Relaxed structures: In8P7As

In In8P7As, one In atom in 16 (site 1 of 4) was replaced by Ge, Ru or Sn. All runs used one cell of 32 atoms, in which the atoms and the lattice relaxed.

In8P7As (Pmmm), relaxed in HSE06:
{"group": "Pmmm", "cell": {"a": 3.88, "b": 7.791, "c": 11.023}, "sites": [["As", "1f", 0.5, 0.5, 0], ["In", "2m", 0, 0.241, 0], ["In", "2n", 0, 0.2483, 0.5], ["In", "2s", 0.5, 0, 0.252], ["In", "2t", 0.5, 0.5, 0.2548], ["P", "1b", 0.5, 0, 0], ["P", "1d", 0.5, 0, 0.5], ["P", "1h", 0.5, 0.5, 0.5], ["P", "4u", 0, 0.2491, 0.2506]]}

Ge substituting for In (site 1 of 4) in In8P7As (Pmmm), 1 in 16, relaxed in r2SCAN:
{"group": "Cmm2", "cell": {"a": 7.758, "b": 22.044, "c": 7.783}, "sites": [["As", "4d", 0.2431, 0, 0.4929], ["Ge", "2a", 0, 0, 0.2371], ["In", "2a", 0, 0, 0.758], ["In", "2b", 0, 0.5, 0.2415], ["In", "2b", 0, 0.5, 0.7549], ["In", "4e", 0, 0.2485, 0.2488], ["In", "4e", 0, 0.2504, 0.7518], ["In", "8f", 0.2492, 0.1268, 0.4991], ["In", "8f", 0.2493, 0.1254, 0.001], ["P", "4c", 0.25, 0.25, 0.5012], ["P", "4c", 0.25, 0.25, 0.9998], ["P", "4d", 0.2417, 0, 0.0082], ["P", "4e", 0, 0.1206, 0.2478], ["P", "4e", 0, 0.1262, 0.7498], ["P", "4e", 0, 0.3734, 0.2507], ["P", "4e", 0, 0.3771, 0.7531]]}

Ge substituting for In (site 1 of 4) in In8P7As (Pmmm), 1 in 16, relaxed in PBEsol:
{"group": "Cmm2", "cell": {"a": 7.704, "b": 21.912, "c": 7.727}, "sites": [["As", "4d", 0.2419, 0, 0.4918], ["Ge", "2a", 0, 0, 0.2377], ["In", "2a", 0, 0, 0.7589], ["In", "2b", 0, 0.5, 0.2413], ["In", "2b", 0, 0.5, 0.7563], ["In", "4e", 0, 0.2481, 0.2493], ["In", "4e", 0, 0.2507, 0.7518], ["In", "8f", 0.2493, 0.1254, 0.0008], ["In", "8f", 0.2495, 0.127, 0.4991], ["P", "4c", 0.25, 0.25, 0.0006], ["P", "4c", 0.25, 0.25, 0.5008], ["P", "4d", 0.2419, 0, 0.0084], ["P", "4e", 0, 0.1199, 0.2483], ["P", "4e", 0, 0.126, 0.75], ["P", "4e", 0, 0.3735, 0.2501], ["P", "4e", 0, 0.3768, 0.7519]]}

Ge substituting for In (site 1 of 4) in In8P7As (Pmmm), 1 in 16, relaxed in HSE06:
{"group": "Cmm2", "cell": {"a": 7.723, "b": 21.966, "c": 7.776}, "sites": [["As", "4d", 0.2406, 0, 0.5095], ["Ge", "2a", 0, 0, 0.7653], ["In", "2a", 0, 0, 0.241], ["In", "2b", 0, 0.5, 0.2467], ["In", "2b", 0, 0.5, 0.7598], ["In", "4e", 0, 0.2485, 0.751], ["In", "4e", 0, 0.2505, 0.2476], ["In", "8f", 0.249, 0.127, 0.5012], ["In", "8f", 0.2491, 0.1256, 0.9989], ["P", "4c", 0.25, 0.25, 0.498], ["P", "4c", 0.25, 0.25, 0.9999], ["P", "4d", 0.2397, 0, 0.9896], ["P", "4e", 0, 0.1197, 0.7541], ["P", "4e", 0, 0.126, 0.2519], ["P", "4e", 0, 0.3733, 0.7474], ["P", "4e", 0, 0.3781, 0.2446]]}

Ru substituting for In (site 1 of 4) in In8P7As (Pmmm), 1 in 16, relaxed in r2SCAN:
{"group": "Cmm2", "cell": {"a": 7.74, "b": 22.052, "c": 7.83}, "sites": [["As", "4d", 0.2164, 0, 0.5474], ["In", "2a", 0, 0, 0.2533], ["In", "2b", 0, 0.5, 0.2233], ["In", "2b", 0, 0.5, 0.7606], ["In", "4e", 0, 0.2483, 0.2452], ["In", "4e", 0, 0.255, 0.7488], ["In", "8f", 0.2482, 0.125, 0.9948], ["In", "8f", 0.2486, 0.3739, 0.4925], ["P", "4c", 0.25, 0.25, 0.5005], ["P", "4c", 0.25, 0.25, 0.9943], ["P", "4d", 0.2338, 0, 0.9982], ["P", "4e", 0, 0.1041, 0.7264], ["P", "4e", 0, 0.1259, 0.2309], ["P", "4e", 0, 0.3762, 0.7611], ["P", "4e", 0, 0.3818, 0.26], ["Ru", "2a", 0, 0, 0.7884]]}

Ru substituting for In (site 1 of 4) in In8P7As (Pmmm), 1 in 16, relaxed in PBEsol:
{"group": "Cmm2", "cell": {"a": 7.678, "b": 21.882, "c": 7.768}, "sites": [["As", "4d", 0.2139, 0, 0.5484], ["In", "2a", 0, 0, 0.2515], ["In", "2b", 0, 0.5, 0.2351], ["In", "2b", 0, 0.5, 0.763], ["In", "4e", 0, 0.249, 0.2465], ["In", "4e", 0, 0.2529, 0.7495], ["In", "8f", 0.2489, 0.3735, 0.4914], ["In", "8f", 0.2489, 0.1254, 0.9932], ["P", "4c", 0.25, 0.25, 0.5012], ["P", "4c", 0.25, 0.25, 0.9956], ["P", "4d", 0.2349, 0, 0.9952], ["P", "4e", 0, 0.1048, 0.7312], ["P", "4e", 0, 0.1255, 0.2331], ["P", "4e", 0, 0.3757, 0.7539], ["P", "4e", 0, 0.3803, 0.2547], ["Ru", "2a", 0, 0, 0.7932]]}

Ru substituting for In (site 1 of 4) in In8P7As (Pmmm), 1 in 16, relaxed in HSE06:
{"group": "Cmm2", "cell": {"a": 7.722, "b": 22.01, "c": 7.838}, "sites": [["As", "4d", 0.2133, 0, 0.5528], ["In", "2a", 0, 0, 0.2555], ["In", "2b", 0, 0.5, 0.2174], ["In", "2b", 0, 0.5, 0.7607], ["In", "4e", 0, 0.2477, 0.2441], ["In", "4e", 0, 0.2557, 0.7484], ["In", "8f", 0.2475, 0.1245, 0.9942], ["In", "8f", 0.2481, 0.374, 0.4917], ["P", "4c", 0.25, 0.25, 0.5], ["P", "4c", 0.25, 0.25, 0.9933], ["P", "4d", 0.233, 0, 0.0018], ["P", "4e", 0, 0.102, 0.7185], ["P", "4e", 0, 0.1261, 0.2265], ["P", "4e", 0, 0.3764, 0.766], ["P", "4e", 0, 0.3834, 0.2652], ["Ru", "2a", 0, 0, 0.7893]]}

Sn substituting for In (site 1 of 4) in In8P7As (Pmmm), 1 in 16, relaxed in r2SCAN:
{"group": "Cmm2", "cell": {"a": 7.788, "b": 22.128, "c": 7.812}, "sites": [["As", "4d", 0.2492, 0, 0.5007], ["In", "2a", 0, 0, 0.2424], ["In", "2b", 0, 0.5, 0.2421], ["In", "2b", 0, 0.5, 0.758], ["In", "4e", 0, 0.2502, 0.2484], ["In", "4e", 0, 0.2505, 0.7515], ["In", "8f", 0.25, 0.3727, 0.5], ["In", "8f", 0.25, 0.3739, 0.0003], ["P", "4c", 0.25, 0.25, 0.5003], ["P", "4c", 0.25, 0.25, 0.9996], ["P", "4d", 0.2481, 0, 0.9987], ["P", "4e", 0, 0.124, 0.7521], ["P", "4e", 0, 0.126, 0.2499], ["P", "4e", 0, 0.3745, 0.7504], ["P", "4e", 0, 0.3756, 0.2481], ["Sn", "2a", 0, 0, 0.7573]]}

Sn substituting for In (site 1 of 4) in In8P7As (Pmmm), 1 in 16, relaxed in PBEsol:
{"group": "Cmm2", "cell": {"a": 7.737, "b": 21.996, "c": 7.761}, "sites": [["As", "4d", 0.2487, 0.5, 0.4995], ["In", "2a", 0, 0, 0.242], ["In", "2b", 0, 0.5, 0.2405], ["In", "2b", 0, 0.5, 0.7589], ["In", "4e", 0, 0.2501, 0.2486], ["In", "4e", 0, 0.2502, 0.7512], ["In", "8f", 0.2498, 0.1259, 0.0004], ["In", "8f", 0.2499, 0.3726, 0.5004], ["P", "4c", 0.25, 0.25, 0.0003], ["P", "4c", 0.25, 0.25, 0.4994], ["P", "4d", 0.2492, 0, 0.9993], ["P", "4e", 0, 0.1247, 0.7514], ["P", "4e", 0, 0.1254, 0.25], ["P", "4e", 0, 0.3745, 0.7508], ["P", "4e", 0, 0.3756, 0.2488], ["Sn", "2a", 0, 0, 0.7568]]}

Sn substituting for In (site 1 of 4) in In8P7As (Pmmm), 1 in 16, relaxed in HSE06:
{"group": "Cmm2", "cell": {"a": 7.761, "b": 22.058, "c": 7.794}, "sites": [["As", "4d", 0.2486, 0, 0.5014], ["In", "2a", 0, 0, 0.2419], ["In", "2b", 0, 0.5, 0.2413], ["In", "2b", 0, 0.5, 0.759], ["In", "4e", 0, 0.2502, 0.2479], ["In", "4e", 0, 0.2508, 0.7517], ["In", "8f", 0.2498, 0.1262, 0.0003], ["In", "8f", 0.25, 0.3726, 0.5002], ["P", "4c", 0.25, 0.25, 0.5007], ["P", "4c", 0.25, 0.25, 0.9988], ["P", "4d", 0.2467, 0, 0.9977], ["P", "4e", 0, 0.1232, 0.7535], ["P", "4e", 0, 0.126, 0.2513], ["P", "4e", 0, 0.3749, 0.7494], ["P", "4e", 0, 0.376, 0.2467], ["Sn", "2a", 0, 0, 0.7574]]}
